Computed properties of ThZr2O6 (C2/m)

This crystal was derived from ThTi2O6 (C2/m) by replacing Ti by Zr.

Method
r2SCAN: meta-GGA DFT (our DFT code), gave the structure
HSE06: hybrid DFT (VASP), at the r2SCAN geometry
PBEsol: plane-wave DFT (our DFT code), relaxed for itself
MACE-MPA-0: machine-learned potential, relaxed for itself

Computing times, on virtual CPUs of a shared Intel Xeon (Granite Rapids) server
Method | k-points | One run
r2SCAN (our DFT code) | 7×7×4 | 1.7 min on 1 CPU
PBEsol (our DFT code) | 7×7×4 | 52 s on 1 CPU
HSE06 (VASP) | 4×4×2 | not given
MACE-MPA-0 | n/a | under 1 s on 1 CPU
One run is the wall time to compute the 9-atom cell from scratch, at fixed geometry with those k-points, plus any analysis of its bands, orbitals and charges, which differs between methods.

Spin-orbit coupling is left out of the properties listed below, though the crystal holds Th.

Properties
Property | r2SCAN | HSE06 | PBEsol | MACE-MPA-0
Band gap (eV) | 5.02 | 6.14 | 4.39 | n/a
Formation energy (eV/atom) | −3.826 | n/a | −3.593 | −3.661
Volume per atom (Å³) | 14.71 | n/a | 14.44 | 15.20
Mean static permittivity | 18.1 | n/a | 18.0 | n/a
Bulk modulus (GPa) | n/a | n/a | 141 | 129
Harmonic-mean electron mass (m_e) | 1.698 | n/a | 1.494 | n/a

In r2SCAN the gap is indirect; the valence edge is mainly O p; the conduction edge is mainly Zr d.

Stability
At 0 K, r2SCAN finds no imaginary vibration at the zone centre.

Structure
data_ThZr2O6
_symmetry_space_group_name_H-M 'C2/m'
_symmetry_Int_Tables_number 12
_cell_length_a 10.69
_cell_length_b 3.953
_cell_length_c 7.244
_cell_angle_alpha 90
_cell_angle_beta 120.13
_cell_angle_gamma 90
loop_
_atom_site_label
_atom_site_fract_x
_atom_site_fract_y
_atom_site_fract_z
O1 0.2646 0 0.3903
O2 0.6433 0 0.0905
O3 0.0212 0 0.694
Zr1 0.1781 0 0.6165
Th1 0 0 0

Th has 8 O at 2.34 to 2.82 Å; Zr has 6 O at 2.02 to 2.25 Å.